Orthorhombic InAl2As3 from first principles

The starting structure is that of AlAs (F-43m), with 1/3 of the Al replaced by In in one ordered arrangement.

We optimised the atoms and lattice with plane-wave HSE06 in our DFT code, keeping the symmetry. For comparison we relaxed it with r2SCAN (our DFT code) and the machine-learned potential PET-OMat-S.

Computing times, on virtual CPUs of a shared AMD EPYC server
Method | k-points | One run
HSE06 (our DFT code) | 7×2×5 | 2 min on 4 CPUs
r2SCAN (our DFT code) | 7×2×5 | 83 s on 1 CPU
r2SCAN+rVV10 (our DFT code) | 7×2×5 | 44 s on 1 CPU
HLE17 (VASP) | 7×2×5 | not given
HISS (our DFT code) | 5×2×4 | 2.1 min on 2 CPUs
PET-OMat-S | n/a | under 1 s on 1 CPU
One run is the wall time to compute the 12-atom cell from scratch, at fixed geometry with those k-points, plus any analysis of its bands, orbitals and charges, which differs between methods. Semilocal runs correct the energies, forces and stresses of HISS (our DFT code) for a coarse k-mesh, and a single run's time leaves them out.

The hardness isn't simulated, but is estimated as 0.151 times the shear modulus, by Teter's empirical rule. In tests on known covalent crystals, that was typically within 20% of the measured hardness, and at times 50% off. It leaves out the hardening of real samples by alloying, dopants and other defects.

Orthorhombic, Pmn21 (No. 31), with a = 4.112 Å, b = 12.376 Å, c = 5.807 Å
Al 2a (0, 0.7604, 0.000), 2a (0, 0.0787, 0.003)
As 2a (0, 0.5932, 0.225), 2a (0, 0.2363, 0.263), 2a (0, 0.9188, 0.260)
In 2a (0, 0.4095, 0.999)

At 0 K, PBEsol in our DFT code finds no imaginary vibration at the zone centre.

Property | HSE06 | r2SCAN | PET-OMat-S
Band gap (eV) | 1.62 | 1.36 | n/a
Formation energy (eV/atom) | −0.525 | −0.539 | −0.385
Volume per atom (Å³) | 24.63 | 24.59 | 25.37
Bulk modulus (GPa) | n/a | n/a | 60
Vickers hardness estimate (GPa) | n/a | n/a | 5.1
Harmonic-mean electron mass (m_e) | n/a | 0.102 | n/a

In HSE06 the gap is nearly direct. r2SCAN+rVV10 in our DFT code disagrees on the harmonic-mean electron mass, giving 0.333 m_e. The hybrid HISS in our DFT code disagrees on the harmonic-mean electron mass, giving 0.321 m_e.